Trigonal Pt6In from first principles

This crystal was modelled from Au6In (R-3) by replacing Au by Pt.

How was it computed?
Structure relaxed by r2SCAN in our DFT code. Relaxed separately: the hybrid HSE06 (our DFT code), PBEsol (our DFT code) and the machine-learned potential PET-OMat-S.

Computing times, on virtual CPUs of a shared AMD EPYC server
Method | k-points | One run
r2SCAN (our DFT code) | 14×14×14 | 2.5 min on 2 CPUs
r2SCAN (GPAW) | 14×14×14 | not given
PBEsol (our DFT code) | 14×14×14 | 96 s on 2 CPUs
TASK (VASP) | 14×14×14 | not given
r2SCAN (our DFT code, second run) | 14×14×14 | 97 s on 2 CPUs
HSEsol (our DFT code) | 11×11×11 | 55 s on 16 CPUs
HSE06 (our DFT code) | 11×11×11 | 52 s on 16 CPUs
PET-OMat-S | n/a | under 1 s on 1 CPU
One run is the wall time to compute the 7-atom cell from scratch, at fixed geometry with those k-points, plus any analysis of its bands, orbitals and charges, which differs between methods.

A machine-learned potential finds that this structure, once disturbed, distorts and gains at least 100 meV per atom. HSE06 tends to make a metal's bands too wide and its moments too large, so a GGA is often nearer to measurement. The density of states is a broadened average over interpolated bands, and can be 20% or more from the value at the Fermi level itself.

Where are the atoms?
The crystal is trigonal, R-3 (No. 148, hexagonal axes), with a = 11.834 Å, c = 2.782 Å. Its sites are In 3a (0, 0, 0); Pt 18f (0.1448, 0.4233, 0.046).

What is known of its stability?
At 0 K, PBEsol finds a vibration that is very soft or unstable.

What does the calculation predict?
Property | Method and value
Formation energy (eV/atom) | r2SCAN gives −0.078, HSE06 gives −0.146, PBEsol gives −0.039, PET-OMat-S gives −0.059
Volume per atom (Å³) | r2SCAN gives 16.07, HSE06 gives 15.89, PBEsol gives 15.80, PET-OMat-S gives 16.47
Density of states at E_F (states/eV per atom) | r2SCAN gives 0.77, HSE06 gives 0.54, PBEsol gives 0.84
Highest phonon at Γ (cm⁻¹) | PBEsol gives 176, PET-OMat-S gives 166

It has no band gap in r2SCAN, and the states at the Fermi level are mainly Pt d. It has none in HSEsol or HSE06 either.